Relaxed structures: Ti6Cu5Al

One point defect at a time was put into Ti6Cu5Al: Al-on-Ti antisite (site 5 of 6); Cu vacancy (site 1 of 5). The perfect cell has 48 atoms. Its lattice was held, and the atoms relaxed.

Ti6Cu5Al (P4mm), relaxed in r2SCAN:
{"group": "P4mm", "cell": {"a": 3.038, "c": 18.875}, "sites": [["Al", "1b", 0.5, 0.5, 0.3034], ["Cu", "1a", 0, 0, 0.0257], ["Cu", "1a", 0, 0, 0.3762], ["Cu", "1a", 0, 0, 0.7067], ["Cu", "1b", 0.5, 0.5, 0.638], ["Cu", "1b", 0.5, 0.5, 0.9572], ["Ti", "1a", 0, 0, 0.1998], ["Ti", "1a", 0, 0, 0.5597], ["Ti", "1a", 0, 0, 0.8781], ["Ti", "1b", 0.5, 0.5, 0.1035], ["Ti", "1b", 0.5, 0.5, 0.466], ["Ti", "1b", 0.5, 0.5, 0.7855]]}

Ti6Cu5Al (P4mm), relaxed in PBEsol:
{"group": "P4mm", "cell": {"a": 3.018, "c": 18.753}, "sites": [["Al", "1b", 0.5, 0.5, 0.3029], ["Cu", "1a", 0, 0, 0.0258], ["Cu", "1a", 0, 0, 0.3772], ["Cu", "1a", 0, 0, 0.7069], ["Cu", "1b", 0.5, 0.5, 0.6378], ["Cu", "1b", 0.5, 0.5, 0.9569], ["Ti", "1a", 0, 0, 0.1996], ["Ti", "1a", 0, 0, 0.5595], ["Ti", "1a", 0, 0, 0.8779], ["Ti", "1b", 0.5, 0.5, 0.1038], ["Ti", "1b", 0.5, 0.5, 0.4661], ["Ti", "1b", 0.5, 0.5, 0.7857]]}

Ti6Cu5Al (P4mm), relaxed in r2SCAN+rVV10:
{"group": "P4mm", "cell": {"a": 3.029, "c": 18.819}, "sites": [["Al", "1a", 0, 0, 0.3034], ["Cu", "1a", 0, 0, 0.6381], ["Cu", "1a", 0, 0, 0.9571], ["Cu", "1b", 0.5, 0.5, 0.0255], ["Cu", "1b", 0.5, 0.5, 0.3765], ["Cu", "1b", 0.5, 0.5, 0.7067], ["Ti", "1a", 0, 0, 0.1034], ["Ti", "1a", 0, 0, 0.466], ["Ti", "1a", 0, 0, 0.7855], ["Ti", "1b", 0.5, 0.5, 0.1998], ["Ti", "1b", 0.5, 0.5, 0.5599], ["Ti", "1b", 0.5, 0.5, 0.8781]]}

A neutral Al-on-Ti antisite (site 5 of 6) in Ti6Cu5Al (P4mm), 48-atom cell, relaxed in r2SCAN (doubtful: the result may have an error that comes from the set-up or the analysis):
{"group": "I4mm", "cell": {"a": 6.076, "c": 37.75}, "sites": [["Al", "2a", 0, 0, 0.4011], ["Al", "8c", 0.2499, 0.2499, 0.3492], ["Cu", "2a", 0, 0, 0.1466], ["Cu", "2a", 0, 0, 0.3118], ["Cu", "2a", 0, 0, 0.4876], ["Cu", "2a", 0, 0, 0.6466], ["Cu", "2a", 0, 0, 0.8115], ["Cu", "2a", 0, 0, 0.9857], ["Cu", "4b", 0, 0.5, 0.1466], ["Cu", "4b", 0, 0.5, 0.314], ["Cu", "4b", 0, 0.5, 0.4864], ["Cu", "8c", 0.2482, 0.2482, 0.0209], ["Cu", "8c", 0.2497, 0.2497, 0.181], ["Ti", "2a", 0, 0, 0.0605], ["Ti", "2a", 0, 0, 0.2205], ["Ti", "2a", 0, 0, 0.5607], ["Ti", "2a", 0, 0, 0.7203], ["Ti", "2a", 0, 0, 0.901], ["Ti", "4b", 0, 0.5, 0.0605], ["Ti", "4b", 0, 0.5, 0.2202], ["Ti", "4b", 0, 0.5, 0.3999], ["Ti", "8c", 0.2474, 0.2474, 0.4471], ["Ti", "8c", 0.2493, 0.2493, 0.7675], ["Ti", "8c", 0.25, 0.25, 0.607]]}

A neutral Al-on-Ti antisite (site 5 of 6) in Ti6Cu5Al (P4mm), 48-atom cell, relaxed in PBEsol (doubtful: the result may have an error that comes from the set-up or the analysis):
{"group": "I4mm", "cell": {"a": 6.037, "c": 37.506}, "sites": [["Al", "2a", 0, 0, 0.4013], ["Al", "8c", 0.2495, 0.2495, 0.8493], ["Cu", "2a", 0, 0, 0.1464], ["Cu", "2a", 0, 0, 0.3113], ["Cu", "2a", 0, 0, 0.4875], ["Cu", "2a", 0, 0, 0.6465], ["Cu", "2a", 0, 0, 0.8107], ["Cu", "2a", 0, 0, 0.9859], ["Cu", "4b", 0, 0.5, 0.1465], ["Cu", "4b", 0, 0.5, 0.3134], ["Cu", "4b", 0, 0.5, 0.4865], ["Cu", "8c", 0.2483, 0.2483, 0.0211], ["Cu", "8c", 0.2498, 0.2498, 0.1811], ["Ti", "2a", 0, 0, 0.0607], ["Ti", "2a", 0, 0, 0.2205], ["Ti", "2a", 0, 0, 0.5608], ["Ti", "2a", 0, 0, 0.7203], ["Ti", "2a", 0, 0, 0.9012], ["Ti", "4b", 0, 0.5, 0.0607], ["Ti", "4b", 0, 0.5, 0.2204], ["Ti", "4b", 0, 0.5, 0.4], ["Ti", "8c", 0.2478, 0.2478, 0.4472], ["Ti", "8c", 0.2496, 0.2496, 0.7673], ["Ti", "8c", 0.25, 0.25, 0.6069]]}

A neutral Al-on-Ti antisite (site 5 of 6) in Ti6Cu5Al (P4mm), 48-atom cell, relaxed in r2SCAN+rVV10 (doubtful: the result may have an error that comes from the set-up or the analysis):
{"group": "I4mm", "cell": {"a": 6.058, "c": 37.637}, "sites": [["Al", "2a", 0, 0, 0.401], ["Al", "8c", 0.2499, 0.2499, 0.3492], ["Cu", "2a", 0, 0, 0.1466], ["Cu", "2a", 0, 0, 0.3117], ["Cu", "2a", 0, 0, 0.4877], ["Cu", "2a", 0, 0, 0.6466], ["Cu", "2a", 0, 0, 0.8114], ["Cu", "2a", 0, 0, 0.9858], ["Cu", "4b", 0, 0.5, 0.1466], ["Cu", "4b", 0, 0.5, 0.3138], ["Cu", "4b", 0, 0.5, 0.4865], ["Cu", "8c", 0.2482, 0.2482, 0.0209], ["Cu", "8c", 0.2497, 0.2497, 0.1809], ["Ti", "2a", 0, 0, 0.0606], ["Ti", "2a", 0, 0, 0.2204], ["Ti", "2a", 0, 0, 0.5607], ["Ti", "2a", 0, 0, 0.7202], ["Ti", "2a", 0, 0, 0.901], ["Ti", "4b", 0, 0.5, 0.0605], ["Ti", "4b", 0, 0.5, 0.2202], ["Ti", "4b", 0, 0.5, 0.3999], ["Ti", "8c", 0.2474, 0.2474, 0.4472], ["Ti", "8c", 0.2493, 0.2493, 0.7675], ["Ti", "8c", 0.25, 0.25, 0.607]]}

A neutral Cu vacancy (site 1 of 5) in Ti6Cu5Al (P4mm), 48-atom cell, relaxed in r2SCAN (doubtful: the result may have an error that comes from the set-up or the analysis):
{"group": "I4mm", "cell": {"a": 6.076, "c": 37.75}, "sites": [["Al", "8c", 0.2483, 0.2483, 0.348], ["Cu", "2a", 0, 0, 0.3104], ["Cu", "2a", 0, 0, 0.4874], ["Cu", "2a", 0, 0, 0.6466], ["Cu", "2a", 0, 0, 0.8125], ["Cu", "2a", 0, 0, 0.9878], ["Cu", "4b", 0, 0.5, 0.147], ["Cu", "4b", 0, 0.5, 0.3114], ["Cu", "4b", 0, 0.5, 0.4878], ["Cu", "8c", 0.2379, 0.2379, 0.1797], ["Cu", "8c", 0.2464, 0.2464, 0.522], ["Ti", "2a", 0, 0, 0.0597], ["Ti", "2a", 0, 0, 0.2204], ["Ti", "2a", 0, 0, 0.4003], ["Ti", "2a", 0, 0, 0.5635], ["Ti", "2a", 0, 0, 0.7179], ["Ti", "2a", 0, 0, 0.8999], ["Ti", "4b", 0, 0.5, 0.0621], ["Ti", "4b", 0, 0.5, 0.2189], ["Ti", "4b", 0, 0.5, 0.4001], ["Ti", "8c", 0.2423, 0.2423, 0.1086], ["Ti", "8c", 0.2478, 0.2478, 0.7663], ["Ti", "8c", 0.2498, 0.2498, 0.9485]]}

A neutral Cu vacancy (site 1 of 5) in Ti6Cu5Al (P4mm), 48-atom cell, relaxed in PBEsol (doubtful: the result may have an error that comes from the set-up or the analysis):
{"group": "I4mm", "cell": {"a": 6.037, "c": 37.506}, "sites": [["Al", "8c", 0.2475, 0.2475, 0.3482], ["Cu", "2a", 0, 0, 0.3095], ["Cu", "2a", 0, 0, 0.4872], ["Cu", "2a", 0, 0, 0.6466], ["Cu", "2a", 0, 0, 0.8125], ["Cu", "2a", 0, 0, 0.9879], ["Cu", "4b", 0, 0.5, 0.1468], ["Cu", "4b", 0, 0.5, 0.311], ["Cu", "4b", 0, 0.5, 0.4878], ["Cu", "8c", 0.235, 0.235, 0.1797], ["Cu", "8c", 0.2461, 0.2461, 0.5222], ["Ti", "2a", 0, 0, 0.0597], ["Ti", "2a", 0, 0, 0.2211], ["Ti", "2a", 0, 0, 0.4006], ["Ti", "2a", 0, 0, 0.5638], ["Ti", "2a", 0, 0, 0.7175], ["Ti", "2a", 0, 0, 0.8999], ["Ti", "4b", 0, 0.5, 0.0622], ["Ti", "4b", 0, 0.5, 0.219], ["Ti", "4b", 0, 0.5, 0.4003], ["Ti", "8c", 0.2413, 0.2413, 0.1085], ["Ti", "8c", 0.2466, 0.2466, 0.7663], ["Ti", "8c", 0.2496, 0.2496, 0.9484]]}

A neutral Cu vacancy (site 1 of 5) in Ti6Cu5Al (P4mm), 48-atom cell, relaxed in r2SCAN+rVV10 (doubtful: the result may have an error that comes from the set-up or the analysis):
{"group": "I4mm", "cell": {"a": 6.058, "c": 37.637}, "sites": [["Al", "8c", 0.2483, 0.2483, 0.348], ["Cu", "2a", 0, 0, 0.3102], ["Cu", "2a", 0, 0, 0.4875], ["Cu", "2a", 0, 0, 0.6467], ["Cu", "2a", 0, 0, 0.8123], ["Cu", "2a", 0, 0, 0.9879], ["Cu", "4b", 0, 0.5, 0.147], ["Cu", "4b", 0, 0.5, 0.3112], ["Cu", "4b", 0, 0.5, 0.4879], ["Cu", "8c", 0.2374, 0.2374, 0.1797], ["Cu", "8c", 0.2464, 0.2464, 0.5221], ["Ti", "2a", 0, 0, 0.0596], ["Ti", "2a", 0, 0, 0.2203], ["Ti", "2a", 0, 0, 0.4003], ["Ti", "2a", 0, 0, 0.5636], ["Ti", "2a", 0, 0, 0.7178], ["Ti", "2a", 0, 0, 0.8999], ["Ti", "4b", 0, 0.5, 0.0621], ["Ti", "4b", 0, 0.5, 0.2188], ["Ti", "4b", 0, 0.5, 0.4001], ["Ti", "8c", 0.2421, 0.2421, 0.1086], ["Ti", "8c", 0.2477, 0.2477, 0.7663], ["Ti", "8c", 0.2498, 0.2498, 0.9486]]}
